Computed properties of Mg6ZnS7 (I-4m2)

Mg6ZnS7 was derived from Cd6ZnS7 (I-4m2; itself made from CdS by substitution) by replacing Cd by Mg.

LDA: plane-wave DFT (VASP), gave the structure
MACE-MPA-0: machine-learned potential, relaxed for itself

Computing times, on virtual CPUs of a shared server
Method | k-points | One run
LDA (VASP) | 6×6×6 | 3.9 min on 1 CPU
MACE-MPA-0 | n/a | under 1 s on 1 CPU
One run is the wall time to compute the 14-atom cell from scratch, at fixed geometry with those k-points, plus any analysis of its bands, orbitals and charges, which differs between methods.

The formation energy's elemental references include the S8 molecule.

Tetragonal, I-4m2 (No. 119), with a = 3.921 Å, c = 39.064 Å
S 4f (0, 1/2, 0.1047), 4f (1/2, 0, 0.1773), 2c (0, 1/2, 1/4), 4f (1/2, 0, 0.0322)
Zn 2a (0, 0, 0)
Mg 4e (0, 0, 0.4316), 4e (0, 0, 0.1410), 4e (0, 0, 0.2863)

Mg has 4 S at 2.42 Å; Zn has 4 S at 2.33 Å.

At 0 K, MACE-MPA-0 finds no imaginary vibration in a supercell of 56 atoms.

Property | Method and value
Band gap (eV) | LDA gives 2.99
Formation energy (eV/atom) | LDA gives −1.420, MACE-MPA-0 gives −1.330
Volume per atom (Å³) | LDA gives 21.45, MACE-MPA-0 gives 22.77
Bulk modulus (GPa) | MACE-MPA-0 gives 58
Harmonic-mean electron mass (m_e) | LDA gives 0.243
Harmonic-mean hole mass (m_e) | LDA gives 0.90

In LDA the gap is direct; the valence edge is mainly S p; the conduction edge is mainly S s, Mg s and Zn s.